Relaxed structures from a DFT study of Sc on Sn's site in SnO2 (P42/mnm)

They can include metastable forms, forms that only their symmetry keeps from distorting, and reference structures, such as a clean host or a free molecule. Many lattices were held, and may come from another functional.

A supercell with the defect (48 O, 1 Sc and 23 Sn atoms, charge -1), relaxed in r2SCAN:
72
Lattice="9.5296 0 0 0 9.5296 0 0 0 9.6208" pbc="T T T"
Sc 0 0 0
Sn 4.765 0 0
O 1.481 1.481 0
O 6.212 1.464 0
O 3.322 3.322 0
O 8.066 3.317 0
Sn 0 4.765 0
Sn 4.765 4.765 0
O 1.464 6.212 0
O 6.207 6.207 0
O 8.049 8.049 0
O 3.318 8.065 0
O 3.843 0.924 1.606
O 8.592 0.938 1.638
Sn 2.377 2.377 1.592
Sn 7.161 2.369 1.608
O 0.924 3.843 1.607
O 5.695 3.834 1.607
O 3.834 5.695 1.607
O 8.605 5.687 1.606
Sn 2.369 7.161 1.608
Sn 7.153 7.153 1.592
O 0.938 8.592 1.639
O 5.687 8.606 1.607
Sn 0 0 3.192
Sn 4.765 0 3.208
O 1.463 1.464 3.211
O 6.202 1.47 3.216
O 3.307 3.307 3.203
O 8.059 3.327 3.216
Sn 0 4.765 3.208
Sn 4.765 4.765 3.203
O 1.47 6.202 3.216
O 6.222 6.222 3.202
O 3.327 8.059 3.216
O 8.066 8.066 3.211
O 3.835 0.921 4.81
O 8.605 0.924 4.811
Sn 2.383 2.383 4.81
Sn 7.149 2.38 4.81
O 0.921 3.835 4.81
O 5.688 3.842 4.811
O 3.842 5.688 4.81
O 8.608 5.695 4.81
Sn 2.38 7.15 4.81
Sn 7.147 7.147 4.81
O 0.924 8.605 4.81
O 5.695 8.609 4.81
Sn 0 0 6.429
Sn 4.765 0 6.413
O 1.463 1.464 6.41
O 6.202 1.47 6.405
O 3.307 3.307 6.418
O 8.059 3.327 6.405
Sn 0 4.765 6.413
Sn 4.765 4.765 6.418
O 1.47 6.202 6.405
O 6.222 6.222 6.418
O 3.327 8.059 6.404
O 8.066 8.066 6.41
O 3.843 0.924 8.014
O 8.592 0.938 7.982
Sn 2.376 2.377 8.029
Sn 7.16 2.369 8.013
O 0.924 3.843 8.014
O 5.695 3.834 8.014
O 3.834 5.695 8.014
O 8.605 5.687 8.014
Sn 2.369 7.161 8.013
Sn 7.153 7.153 8.029
O 0.938 8.592 7.982
O 5.687 8.605 8.014

A supercell with the defect (128 O, 1 Sc and 63 Sn atoms, charge -1), relaxed in r2SCAN:
192
Lattice="-9.5296 -9.5296 0 9.5296 -9.5296 0 0 -9.5296 12.8278" pbc="T T T"
O -1.468 -15.737 0
Sn -0.002 -14.299 0
O -3.306 -12.836 0
O 1.454 -12.834 0
O -6.208 -10.997 0
O -1.456 -10.985 0
O 3.304 -10.983 0
Sn -4.769 -9.532 0
Sn 0 -9.53 0
Sn 4.769 -9.527 0
O -3.304 -8.076 0
O 1.456 -8.074 0
O 6.208 -8.062 0
O -8.047 -8.047 0
O -6.205 -6.205 0
O -1.454 -6.225 0
O 3.306 -6.223 0
Sn -4.765 -4.765 0
Sn 0.002 -4.76 0
Sn 4.765 -4.765 0
O -3.324 -3.324 0
O 1.468 -3.322 0
O -1.482 -1.482 0
Sc 0 0 0
O -0.94 -18.12 1.637
Sn -2.37 -16.689 1.607
Sn 2.378 -16.682 1.591
O -3.838 -15.222 1.605
O 0.927 -15.207 1.608
O -5.692 -13.367 1.605
O -0.922 -13.36 1.604
O 3.837 -13.366 1.608
Sn -7.16 -11.899 1.607
Sn -2.382 -11.912 1.604
Sn 2.382 -11.912 1.604
Sn 7.152 -11.907 1.591
O -8.59 -10.469 1.637
O -3.831 -10.452 1.604
O 0.924 -10.454 1.606
O 5.677 -10.457 1.608
O -5.678 -8.603 1.608
O -0.924 -8.605 1.606
O 3.831 -8.607 1.604
Sn -2.382 -7.147 1.604
Sn 2.382 -7.147 1.604
O -3.837 -5.693 1.608
O 0.922 -5.699 1.604
O -0.927 -3.852 1.608
Sn 0 -19.059 3.183
O -3.331 -17.587 3.217
O 1.464 -17.596 3.21
O -1.473 -15.727 3.217
O 3.309 -15.75 3.201
Sn -4.765 -14.294 3.205
Sn -0.002 -14.292 3.207
Sn 4.765 -14.294 3.204
O -8.057 -12.861 3.217
O -3.305 -12.836 3.211
O 1.454 -12.832 3.21
O 6.221 -12.839 3.201
O -6.198 -11.002 3.217
O -1.456 -10.985 3.21
O 3.302 -10.983 3.21
O 8.066 -10.993 3.21
Sn -4.762 -9.532 3.207
Sn 0 -9.529 3.211
Sn 4.762 -9.527 3.207
O -3.302 -8.076 3.21
O 1.457 -8.073 3.21
O -1.454 -6.227 3.21
O 3.306 -6.223 3.211
Sn 0.002 -4.767 3.207
O 0.925 -19.985 4.808
O -0.925 -18.134 4.808
O 3.844 -18.133 4.811
Sn -2.382 -16.678 4.808
Sn 2.383 -16.676 4.803
O -3.841 -15.218 4.814
O 0.926 -15.215 4.811
O 5.69 -15.22 4.81
O -5.688 -13.37 4.814
O -0.921 -13.362 4.814
O 3.839 -13.369 4.81
O 8.603 -13.373 4.811
Sn -7.148 -11.911 4.808
Sn -2.381 -11.911 4.815
Sn 2.382 -11.911 4.812
Sn 7.146 -11.913 4.803
O -3.833 -10.451 4.814
O 0.924 -10.454 4.816
O 5.685 -10.456 4.811
O -0.924 -8.605 4.816
O 3.833 -8.608 4.814
Sn -2.382 -7.148 4.812
Sn 2.382 -7.148 4.815
O 0.921 -5.697 4.814
O -1.459 -20.517 6.41
Sn 0 -19.059 6.403
O -3.309 -17.601 6.413
O 1.458 -17.601 6.41
O 6.221 -17.601 6.414
O -6.222 -15.752 6.418
O 3.307 -15.752 6.409
O -1.459 -15.75 6.414
O 8.071 -15.75 6.414
Sn -4.765 -14.294 6.415
Sn 0 -14.294 6.414
Sn 4.765 -14.294 6.413
O -8.071 -12.839 6.413
O -3.307 -12.837 6.418
O 1.459 -12.839 6.414
O 6.222 -12.837 6.41
O -6.221 -10.988 6.414
O -1.458 -10.987 6.418
O 3.309 -10.988 6.414
Sn -4.765 -9.53 6.414
Sn 0 -9.529 6.425
Sn 4.765 -9.53 6.414
O 1.459 -8.072 6.418
Sn 0 -4.765 6.414
O -0.921 -22.892 8.014
Sn -2.382 -21.441 8.013
Sn 2.382 -21.441 8.016
O -3.833 -19.981 8.014
O 0.924 -19.984 8.012
O -5.685 -18.133 8.017
O -0.924 -18.135 8.012
O 3.833 -18.137 8.014
Sn -7.146 -16.676 8.025
Sn -2.382 -16.678 8.016
Sn 2.381 -16.678 8.013
Sn 7.148 -16.677 8.02
O -8.603 -15.215 8.017
O -3.839 -15.22 8.018
O 0.921 -15.227 8.014
O 5.688 -15.218 8.014
O -5.69 -13.368 8.018
O -0.926 -13.373 8.017
O 3.841 -13.371 8.014
Sn -2.383 -11.912 8.025
Sn 2.382 -11.911 8.02
O -3.844 -10.456 8.017
O 0.925 -10.455 8.02
O -0.925 -8.604 8.02
Sn -0.002 -23.822 9.621
O -3.306 -22.365 9.617
O 1.454 -22.362 9.618
O -1.457 -20.515 9.618
O 3.302 -20.512 9.618
Sn -4.762 -19.062 9.62
Sn 0 -19.059 9.616
Sn 4.762 -19.057 9.62
O -8.066 -17.596 9.618
O -3.302 -17.606 9.618
O 1.456 -17.603 9.618
O 6.198 -17.587 9.611
O -1.454 -15.757 9.618
O 3.305 -15.753 9.617
O -6.221 -15.75 9.627
O 8.057 -15.728 9.611
Sn -4.765 -14.294 9.624
Sn 0.002 -14.297 9.62
Sn 4.765 -14.294 9.623
O 1.473 -12.861 9.611
O -3.309 -12.839 9.627
O -1.464 -10.993 9.618
O 3.331 -11.002 9.611
Sn 0 -9.529 9.645
O 0.927 -24.737 11.22
O -0.922 -22.89 11.224
O 3.837 -22.895 11.22
Sn -2.382 -21.441 11.224
Sn 2.382 -21.442 11.224
O -3.831 -19.982 11.224
O 0.924 -19.984 11.222
O 5.678 -19.986 11.22
O -5.677 -18.132 11.22
O -0.924 -18.135 11.222
O 3.831 -18.136 11.224
O 8.59 -18.119 11.191
Sn -7.152 -16.681 11.237
Sn -2.382 -16.677 11.224
Sn 2.382 -16.677 11.223
Sn 7.16 -16.689 11.22
O -3.837 -15.223 11.22
O 0.922 -15.229 11.224
O 5.692 -15.222 11.223
O -0.927 -13.381 11.22
O 3.838 -13.367 11.223
Sn -2.378 -11.907 11.237
Sn 2.37 -11.899 11.22
O 0.94 -10.469 11.191

A supercell with the defect (48 O, 1 Sc and 23 Sn atoms, charge -1), relaxed in HSE06:
72
Lattice="9.5124 0 0 0 9.5124 0 0 0 9.5805" pbc="T T T"
Sc 0 0 0
Sn 4.756 0 0
O 1.481 1.481 0
O 6.203 1.461 0
O 3.316 3.316 0
O 8.051 3.309 0
Sn 0 4.756 0
Sn 4.756 4.756 0
O 1.461 6.203 0
O 6.196 6.196 0
O 8.032 8.032 0
O 3.309 8.051 0
O 3.838 0.922 1.6
O 8.576 0.936 1.635
Sn 2.373 2.373 1.586
Sn 7.149 2.364 1.602
O 0.922 3.838 1.6
O 5.684 3.828 1.6
O 3.828 5.684 1.6
O 8.591 5.675 1.6
Sn 2.364 7.148 1.602
Sn 7.14 7.14 1.586
O 0.936 8.576 1.635
O 5.675 8.591 1.6
Sn 0 0 3.179
Sn 4.756 0 3.194
O 1.463 1.462 3.198
O 6.192 1.468 3.203
O 3.3 3.3 3.189
O 8.045 3.32 3.203
Sn 0 4.756 3.194
Sn 4.756 4.756 3.19
O 1.468 6.193 3.203
O 6.212 6.212 3.189
O 3.32 8.045 3.203
O 8.05 8.05 3.198
O 3.829 0.919 4.79
O 8.591 0.922 4.79
Sn 2.379 2.379 4.79
Sn 7.137 2.376 4.79
O 0.919 3.829 4.79
O 5.677 3.836 4.79
O 3.836 5.677 4.79
O 8.594 5.683 4.79
Sn 2.376 7.137 4.79
Sn 7.134 7.134 4.79
O 0.922 8.591 4.79
O 5.683 8.594 4.79
Sn 0 0 6.401
Sn 4.756 0 6.386
O 1.462 1.463 6.383
O 6.193 1.468 6.377
O 3.3 3.301 6.391
O 8.045 3.32 6.377
Sn 0 4.756 6.386
Sn 4.756 4.756 6.391
O 1.468 6.192 6.377
O 6.212 6.212 6.391
O 3.32 8.045 6.377
O 8.05 8.05 6.383
O 8.576 0.936 7.946
O 0.936 8.576 7.946
O 3.838 0.922 7.981
Sn 2.373 2.373 7.995
Sn 7.148 2.364 7.979
O 0.922 3.838 7.981
O 5.684 3.828 7.98
O 3.828 5.684 7.98
O 8.591 5.675 7.981
Sn 2.364 7.149 7.979
Sn 7.14 7.14 7.995
O 5.675 8.591 7.981

A supercell with the defect (48 O, 1 Sc and 23 Sn atoms, charge -1), relaxed in PBEsol:
72
Lattice="9.5435 0 0 0 9.5435 0 0 0 9.6478" pbc="T T T"
Sc 0 0 0
Sn 4.772 0 0
O 1.479 1.479 0
O 6.222 1.469 0
O 3.325 3.325 0
O 8.075 3.321 0
Sn 0 4.772 0
Sn 4.772 4.772 0
O 1.469 6.222 0
O 6.219 6.219 0
O 3.321 8.075 0
O 8.065 8.065 0
O 3.849 0.923 1.611
O 8.61 0.933 1.632
Sn 2.379 2.379 1.595
Sn 7.174 2.37 1.612
O 0.922 3.849 1.611
O 5.703 3.841 1.611
O 3.841 5.703 1.611
O 8.621 5.695 1.611
Sn 2.37 7.174 1.612
Sn 7.165 7.165 1.595
O 0.933 8.61 1.632
O 5.695 8.621 1.611
Sn 0 0 3.199
Sn 4.772 0 3.217
O 1.467 1.467 3.219
O 6.214 1.473 3.225
O 3.31 3.309 3.21
O 8.07 3.33 3.225
Sn 0 4.772 3.217
Sn 4.772 4.772 3.211
O 1.474 6.214 3.225
O 6.234 6.234 3.21
O 3.33 8.07 3.225
O 8.077 8.077 3.219
O 3.842 0.92 4.824
O 8.62 0.923 4.824
Sn 2.387 2.387 4.824
Sn 7.16 2.383 4.824
O 0.92 3.842 4.824
O 5.695 3.849 4.824
O 3.849 5.695 4.824
O 8.623 5.702 4.824
Sn 2.383 7.16 4.824
Sn 7.157 7.157 4.824
O 0.923 8.62 4.824
O 5.702 8.623 4.824
Sn 0 0 6.448
Sn 4.772 0 6.431
O 1.467 1.467 6.429
O 6.214 1.474 6.423
O 3.309 3.31 6.437
O 8.07 3.33 6.423
Sn 0 4.772 6.431
Sn 4.772 4.772 6.437
O 1.473 6.214 6.423
O 6.234 6.234 6.437
O 3.33 8.07 6.423
O 8.077 8.077 6.429
O 3.849 0.922 8.037
O 8.61 0.933 8.015
Sn 7.174 2.37 8.035
O 0.923 3.849 8.037
O 5.703 3.841 8.037
O 3.841 5.703 8.037
O 8.621 5.695 8.037
Sn 2.37 7.174 8.036
O 0.933 8.61 8.016
O 5.695 8.621 8.037
Sn 2.379 2.379 8.053
Sn 7.165 7.165 8.053
